Hexagonal WCr5P6 from first principles

WCr5P6 was modelled from WMo5P6 (P-6m2; itself made from MoP by substitution) by replacing Mo by Cr.

Method
Structure relaxed by PBEsol in a DFT program. Relaxed separately: the machine-learned potential PET-OMat-S and r2SCAN.

Computing times, on virtual CPUs of a shared Intel Xeon (Granite Rapids) server
Method | k-points | One run
PBEsol | 12×12×2 | 2.9 min on 1 CPU
r2SCAN | 12×12×2 | 2 min on 1 CPU
PET-OMat-S | n/a | under 1 s on 1 CPU
One run is the wall time to compute the 12-atom cell from scratch, at fixed geometry with those k-points, plus any analysis of its bands, orbitals and charges, which differs between methods.

The density of states is a broadened average over interpolated bands, and can be 20% or more from the value at the Fermi level itself. The properties listed below are for a state with no moment on Cr. The formation energy's elemental references include orthorhombic P.

Structure
The crystal is hexagonal, P-6m2 (No. 187), with a = 3.079 Å, c = 17.987 Å. Its sites are P 2g (0, 0, 0.0926), 2g (0, 0, 0.2556), 2g (0, 0, 0.4184); Cr 2i (2/3, 1/3, 0.1730), 2i (2/3, 1/3, 0.3364), 1f (2/3, 1/3, 1/2); W 1e (2/3, 1/3, 0).

Properties
Property | Method and value
Formation energy (eV/atom) | PBEsol gives −0.591, PET-OMat-S gives −0.493, r2SCAN gives −0.394
Volume per atom (Å³) | PBEsol gives 12.31, PET-OMat-S gives 12.65, r2SCAN gives 12.53
Bulk modulus (GPa) | PET-OMat-S gives 203
Density of states within 0.4 eV of E_F (states/eV per atom) | PBEsol gives 0.56, r2SCAN gives 0.52

It has no band gap in PBEsol, and the states at the Fermi level are mainly Cr d.

Stability
At 0 K, PET-OMat-S finds no imaginary vibration in a supercell of 48 atoms.